Magnetic moments of DyNiGe3 (Cmmm)

The starting structure is Materials Project mp-1087478.

Method
VASP relaxed the atoms and the lattice in PBE, with PBE PAW potentials (Ni_pv, Ge_d, Dy_3), a 520 eV cutoff, Gaussian smearing of 0.1 eV and 6×7×6 k-points along the computed cell's own vectors. The spins are collinear and spin–orbit coupling is left out, so no moment has an orbital part. An atom's moment is the part within a sphere round it, so the atoms' moments needn't add up to the cell's.

Computing times, on virtual CPUs of a shared server
Method | k-points | Work | Runs | Total CPU time
PBE (VASP) | 6×7×6 | 1 cell of 10 atoms, relaxed | 6 | 4.9 h
A total includes any relaxation, mostly from another method's geometry, and further runs for band edges, spin states, other properties or references, whose cells and meshes can differ.

The 4f electrons of Dy are frozen in the core, as in Dy³⁺, so no computed moment includes theirs. By Hund's rules the free ion has 10 μB, from spin and orbit together, and a crystal's field can lower that. The PBE formation energy is against the pure elements, each relaxed by the same method, and has no fitted corrections. In a test on known compounds, such values lay typically 0.05 eV per atom from measured enthalpies, and over 0.18 in one case of ten. It doesn't show whether the crystal is stable against other compounds.

Results
Net spin moment of the 10-atom cell, without the 4f electrons of Dy: PBE gives 0.00 μB
Formation energy: PBE gives −0.573 eV/atom
Volume: PBE gives 18.20 Å³ per atom

In PBE the state given has no atom with a moment of 0.1 μB or more, and no gap or one of under 0.1 eV. Its spins started with sizes of 1.5 μB on Ni. The crystal was first relaxed from a start with parallel spins, and two other patterns of signs were then tried at that geometry. Both ended with much the same moments as the first. An order that wasn't tried may lie lower. The relaxation kept the symmetry of the atoms and their starting spins. Any distortions of under 0.02 Å were then averaged out.

Structure
The crystal is orthorhombic (Cmmm). Its 10-atom cell in JSON:
{"lattice_angstrom": [[4.0945, 0.0, 0.0], [0.0, 0.0, 4.0951], [2.0472, -10.8524, 0.0]], "species": ["Ni", "Ni", "Ge", "Ge", "Ge", "Ge", "Ge", "Ge", "Dy", "Dy"], "fractional": [[0.611, 0.0, 0.7781], [0.389, 0.0, 0.2219], [0.7166, 0.0, 0.5668], [0.2834, 0.0, 0.4332], [0.5574, 0.5, 0.8852], [0.4426, 0.5, 0.1148], [0.9425, 0.0, 0.1149], [0.0575, 0.0, 0.8851], [0.8315, 0.5, 0.337], [0.1685, 0.5, 0.663]]}

Spin moments in μB, without the 4f electrons of Dy, in the same order of atoms:
PBE: 0.00 0.00 0.00 0.00 0.00 0.00 0.00 0.00 0.00 0.00